Relaxed structures: HfWN2

In HfWN2, one W atom in 9 was replaced by Cr, Mo or Sn. All runs used one cell of 36 atoms, in which the atoms and the lattice relaxed.

Cr substituting for W in HfWN2 (P-6m2), 1 in 9, spin-polarized, relaxed in PBEsol:
{"group": "R3m", "cell": {"a": 8.742, "c": 17.431}, "sites": [["Cr", "3a", 0, 0, 0.7779], ["Hf", "3a", 0, 0, 0.2778], ["Hf", "3a", 0, 0, 0.6138], ["Hf", "3a", 0, 0, 0.9418], ["Hf", "18c", 0, 0.3336, 0.2778], ["N", "9b", 0.1107, 0.5554, 0.8533], ["N", "9b", 0.1108, 0.5554, 0.0355], ["N", "9b", 0.1109, 0.2217, 0.8535], ["N", "9b", 0.111, 0.222, 0.7021], ["N", "9b", 0.111, 0.5555, 0.187], ["N", "9b", 0.111, 0.5555, 0.7018], ["W", "3a", 0, 0, 0.1107], ["W", "3a", 0, 0, 0.4449], ["W", "18c", 0.0004, 0.3317, 0.7778]]}

Mo substituting for W in HfWN2 (P-6m2), 1 in 9, relaxed in PBEsol:
{"group": "R3m", "cell": {"a": 8.758, "c": 17.523}, "sites": [["Hf", "3a", 0, 0, 0.2778], ["Hf", "3a", 0, 0, 0.6118], ["Hf", "3a", 0, 0, 0.9437], ["Hf", "18c", 0.0001, 0.3333, 0.2778], ["Mo", "3a", 0, 0, 0.7778], ["N", "9b", 0.1092, 0.5546, 0.3684], ["N", "9b", 0.1092, 0.5546, 0.5204], ["N", "9b", 0.1109, 0.5554, 0.0356], ["N", "9b", 0.1109, 0.5555, 0.1868], ["N", "9b", 0.111, 0.5555, 0.8533], ["N", "9b", 0.111, 0.5555, 0.7021], ["W", "3a", 0, 0, 0.111], ["W", "3a", 0, 0, 0.4446], ["W", "18c", 0.0004, 0.3333, 0.7778]]}

Sn substituting for W in HfWN2 (P-6m2), 1 in 9, relaxed in PBEsol:
{"group": "R3m", "cell": {"a": 8.817, "c": 17.498}, "sites": [["Hf", "3a", 0, 0, 0.2775], ["Hf", "3a", 0, 0, 0.6117], ["Hf", "3a", 0, 0, 0.944], ["Hf", "18c", 0.0002, 0.3342, 0.9445], ["N", "9b", 0.0992, 0.5496, 0.858], ["N", "9b", 0.0996, 0.5498, 0.6976], ["N", "9b", 0.1103, 0.2206, 0.7023], ["N", "9b", 0.1104, 0.2208, 0.5203], ["N", "9b", 0.1105, 0.221, 0.8536], ["N", "9b", 0.1107, 0.2214, 0.3683], ["Sn", "3a", 0, 0, 0.1109], ["W", "3a", 0, 0, 0.4443], ["W", "3a", 0, 0, 0.778], ["W", "18c", 0.0034, 0.334, 0.4445]]}
